Relaxed structures: Mg5Zn2Se7

In Mg5Zn2Se7, a fraction x of the Zn atoms was replaced by Cd. Every composition used one cell of 14 atoms with 2 of these sites, and the atoms and the lattice relaxed.

Mg5Zn2Se7 (Immm), relaxed in LDA (CP2K):
{"group": "Immm", "cell": {"a": 3.811, "b": 5.386, "c": 26.637}, "sites": [["Mg", "2c", 0, 0, 0.5], ["Mg", "4i", 0, 0, 0.2125], ["Mg", "4i", 0, 0, 0.3581], ["Se", "2b", 0, 0.5, 0.5], ["Se", "4j", 0, 0.5, 0.0711], ["Se", "4j", 0, 0.5, 0.2148], ["Se", "4j", 0, 0.5, 0.3617], ["Zn", "4i", 0, 0, 0.0696]]}

Mg5ZnCdSe7 (Imm2), relaxed in PBEsol (VASP):
{"group": "Imm2", "cell": {"a": 3.854, "b": 5.461, "c": 27.015}, "sites": [["Cd", "2a", 0, 0, 0.0699], ["Mg", "2a", 0, 0, 0.2161], ["Mg", "2a", 0, 0, 0.3584], ["Mg", "2a", 0, 0, 0.4984], ["Mg", "2a", 0, 0, 0.6439], ["Mg", "2a", 0, 0, 0.7865], ["Se", "2b", 0, 0.5, 0.0713], ["Se", "2b", 0, 0.5, 0.2154], ["Se", "2b", 0, 0.5, 0.3591], ["Se", "2b", 0, 0.5, 0.4937], ["Se", "2b", 0, 0.5, 0.6453], ["Se", "2b", 0, 0.5, 0.787], ["Se", "2b", 0, 0.5, 0.9283], ["Zn", "2a", 0, 0, 0.9268]]}

Mg5ZnCdSe7 (Imm2), relaxed in LDA (CP2K):
{"group": "Imm2", "cell": {"a": 3.846, "b": 5.442, "c": 26.941}, "sites": [["Cd", "2a", 0, 0, 0.0693], ["Mg", "2a", 0, 0, 0.2152], ["Mg", "2a", 0, 0, 0.3584], ["Mg", "2a", 0, 0, 0.4985], ["Mg", "2a", 0, 0, 0.6442], ["Mg", "2a", 0, 0, 0.7874], ["Se", "2b", 0, 0.5, 0.0713], ["Se", "2b", 0, 0.5, 0.2157], ["Se", "2b", 0, 0.5, 0.36], ["Se", "2b", 0, 0.5, 0.4935], ["Se", "2b", 0, 0.5, 0.6444], ["Se", "2b", 0, 0.5, 0.7866], ["Se", "2b", 0, 0.5, 0.9283], ["Zn", "2a", 0, 0, 0.9272]]}

Mg5Cd2Se7 (Immm), relaxed in PBEsol (VASP):
{"group": "Immm", "cell": {"a": 3.898, "b": 5.511, "c": 27.283}, "sites": [["Cd", "4i", 0, 0, 0.0733], ["Mg", "2c", 0, 0, 0.5], ["Mg", "4i", 0, 0, 0.2165], ["Mg", "4i", 0, 0, 0.3568], ["Se", "2b", 0, 0.5, 0.5], ["Se", "4j", 0, 0.5, 0.0717], ["Se", "4j", 0, 0.5, 0.2137], ["Se", "4j", 0, 0.5, 0.3531]]}

Mg5Cd2Se7 (Immm), relaxed in LDA (CP2K):
{"group": "Immm", "cell": {"a": 3.889, "b": 5.491, "c": 27.206}, "sites": [["Cd", "4i", 0, 0, 0.0728], ["Mg", "2c", 0, 0, 0.5], ["Mg", "4i", 0, 0, 0.2159], ["Mg", "4i", 0, 0, 0.3567], ["Se", "2b", 0, 0.5, 0.5], ["Se", "4j", 0, 0.5, 0.0717], ["Se", "4j", 0, 0.5, 0.214], ["Se", "4j", 0, 0.5, 0.3539]]}
